Relaxed structures: Mo7Cr

One point defect at a time was put into Mo7Cr: Mo-on-Cr antisite; Mo vacancy (site 1 of 3). The perfect cell has 32 atoms. Its lattice was held, and the atoms relaxed.

Mo7Cr (R-3m), relaxed in r2SCAN:
{"group": "R-3m", "cell": {"a": 8.81, "c": 10.818}, "sites": [["Cr", "6c", 0, 0, 0.3747], ["Mo", "6c", 0, 0, 0.1279], ["Mo", "18h", 0.0029, 0.5015, 0.3737], ["Mo", "18h", 0.0036, 0.5018, 0.1252]]}

Mo7Cr (R-3m), relaxed in PBEsol:
{"group": "R-3m", "cell": {"a": 8.751, "c": 10.743}, "sites": [["Cr", "6c", 0, 0, 0.376], ["Mo", "6c", 0, 0, 0.1272], ["Mo", "18h", 0.0029, 0.5015, 0.3742], ["Mo", "18h", 0.0035, 0.5018, 0.1247]]}

A neutral Mo-on-Cr antisite in Mo7Cr (R-3m), 32-atom cell, relaxed in r2SCAN:
{"group": "R3m", "cell": {"a": 8.81, "c": 21.636}, "sites": [["Cr", "3a", 0, 0, 0.1883], ["Cr", "3a", 0, 0, 0.312], ["Cr", "3a", 0, 0, 0.6869], ["Mo", "3a", 0, 0, 0.0636], ["Mo", "3a", 0, 0, 0.4362], ["Mo", "3a", 0, 0, 0.5638], ["Mo", "3a", 0, 0, 0.8117], ["Mo", "3a", 0, 0, 0.9375], ["Mo", "9b", 0.0006, 0.5003, 0.1875], ["Mo", "9b", 0.0028, 0.5014, 0.813], ["Mo", "9b", 0.003, 0.5015, 0.3129], ["Mo", "9b", 0.0039, 0.502, 0.9377], ["Mo", "9b", 0.1668, 0.3336, 0.7706], ["Mo", "9b", 0.1671, 0.3343, 0.3952], ["Mo", "9b", 0.1684, 0.3369, 0.0203], ["Mo", "9b", 0.1694, 0.3388, 0.8961]]}

A neutral Mo-on-Cr antisite in Mo7Cr (R-3m), 32-atom cell, relaxed in PBEsol:
{"group": "R3m", "cell": {"a": 8.751, "c": 21.487}, "sites": [["Cr", "3a", 0, 0, 0.3128], ["Cr", "3a", 0, 0, 0.6882], ["Cr", "3a", 0, 0, 0.8116], ["Mo", "3a", 0, 0, 0.0624], ["Mo", "3a", 0, 0, 0.1884], ["Mo", "3a", 0, 0, 0.4363], ["Mo", "3a", 0, 0, 0.5637], ["Mo", "3a", 0, 0, 0.9365], ["Mo", "9b", 0.0002, 0.5001, 0.5626], ["Mo", "9b", 0.001, 0.5005, 0.9382], ["Mo", "9b", 0.0033, 0.5017, 0.313], ["Mo", "9b", 0.0054, 0.5027, 0.4373], ["Mo", "9b", 0.1669, 0.3337, 0.1458], ["Mo", "9b", 0.1681, 0.3361, 0.5204], ["Mo", "9b", 0.1682, 0.3363, 0.0205], ["Mo", "9b", 0.1685, 0.3371, 0.3955]]}

A neutral Mo vacancy (site 1 of 3) in Mo7Cr (R-3m), 32-atom cell, relaxed in r2SCAN:
{"group": "R3m", "cell": {"a": 8.81, "c": 21.636}, "sites": [["Cr", "3a", 0, 0, 0.1881], ["Cr", "3a", 0, 0, 0.312], ["Cr", "3a", 0, 0, 0.6879], ["Cr", "3a", 0, 0, 0.8094], ["Mo", "3a", 0, 0, 0.0629], ["Mo", "3a", 0, 0, 0.4369], ["Mo", "3a", 0, 0, 0.5635], ["Mo", "9b", 0.0006, 0.5003, 0.3127], ["Mo", "9b", 0.0006, 0.5003, 0.6867], ["Mo", "9b", 0.0021, 0.501, 0.8129], ["Mo", "9b", 0.0033, 0.5016, 0.4378], ["Mo", "9b", 0.0038, 0.5019, 0.9378], ["Mo", "9b", 0.167, 0.3341, 0.8959], ["Mo", "9b", 0.1677, 0.3354, 0.3955], ["Mo", "9b", 0.1703, 0.3407, 0.5215]]}

A neutral Mo vacancy (site 1 of 3) in Mo7Cr (R-3m), 32-atom cell, relaxed in PBEsol:
{"group": "R3m", "cell": {"a": 8.751, "c": 21.487}, "sites": [["Cr", "3a", 0, 0, 0.1906], ["Cr", "3a", 0, 0, 0.3121], ["Cr", "3a", 0, 0, 0.6879], ["Cr", "3a", 0, 0, 0.8121], ["Mo", "3a", 0, 0, 0.4366], ["Mo", "3a", 0, 0, 0.5631], ["Mo", "3a", 0, 0, 0.9372], ["Mo", "9b", 0.0001, 0.5, 0.4373], ["Mo", "9b", 0.0018, 0.5009, 0.9378], ["Mo", "9b", 0.0071, 0.5035, 0.8118], ["Mo", "9b", 0.1668, 0.3336, 0.0206], ["Mo", "9b", 0.1669, 0.3338, 0.6466], ["Mo", "9b", 0.1677, 0.3354, 0.5204], ["Mo", "9b", 0.1683, 0.3367, 0.8955], ["Mo", "9b", 0.1686, 0.3373, 0.3956]]}
